Fe6CuZn5B3 (Cmcm)

The starting structure is that of Ir2Zn2B (Cmcm), with Ir replaced by Fe, and the Zn on one of its sites replaced by Cu.

Method
VASP relaxed the atoms and the lattice in PBE, with PBE PAW potentials (B, Fe_pv, Cu, Zn), a 520 eV cutoff, Gaussian smearing of 0.1 eV and 10×3×10 k-points along the computed cell's own vectors. The spins are collinear and spin–orbit coupling is left out, so no moment has an orbital part. An atom's moment is the part within a sphere round it, so the atoms' moments needn't add up to the cell's. In a test, such moments on V to Ni lay typically 0.2 to 0.4 μB from measured ordered moments. In a test, a search of spin orders like the one below ended with antiparallel spins for three in four known antiferromagnets, and with parallel ones for seven in eight ferromagnets.

Computing times, on virtual CPUs of a shared server
Method | k-points | Work | Runs | Total CPU time
PBE (VASP) | 10×3×10 | 1 cell of 30 atoms, relaxed | 5 | 39 h
A total includes any relaxation, mostly from another method's geometry, and further runs for band edges, spin states, other properties or references, whose cells and meshes can differ.

The PBE formation energy is against the pure elements, each relaxed by the same method, and has no fitted corrections. In a test on known compounds, such values lay typically 0.05 eV per atom from measured enthalpies, and over 0.18 in one case of ten. It doesn't show whether the crystal is stable against other compounds.

Structure
The crystal is orthorhombic, Cmcm (No. 63), with a = 2.681 Å, b = 25.698 Å, c = 9.653 Å. These and the sites are of the conventional cell, and the computed one has 30 atoms.

Element | Site | Position | Spin moment in PBE (μB)
B | 8f | 0, 0.1362, 0.1093 | −0.10
B | 4c | 0, 0.0441, 1/4 | −0.12
Fe | 8f | 0, 0.3329, 0.0222 | 1.37
Fe | 4c | 0, 0.4850, 1/4 | 1.99
Fe | 4c | 0, 0.6645, 1/4 | 1.04
Fe | 8f | 0, 0.5759, 0.1164 | 1.32
Cu | 4a | 0, 0, 0 | 0.08
Zn | 8f | 0, 0.0880, 0.6165 | −0.04
Zn | 8f | 0, 0.2370, 0.1143 | −0.02
Zn | 4c | 0, 0.1816, 3/4 | −0.04

Results
Net spin moment of the 30-atom cell: PBE gives 15.65 μB
Formation energy: PBE gives −0.060 eV/atom
Volume: PBE gives 11.08 Å³ per atom

In PBE the state given has parallel spins, and no gap or one of under 0.1 eV. Its spins started with sizes of 3 μB on Fe. The crystal was first relaxed from a start with parallel spins, and two other patterns of signs were then tried at that geometry. The first state is the one given. The nearest other had antiparallel spins that cancel, and lay 9 meV per atom of Fe above it. So small a difference leaves the true order open. The relaxation kept the symmetry of the atoms and their starting spins. Any distortions of under 0.02 Å were then averaged out.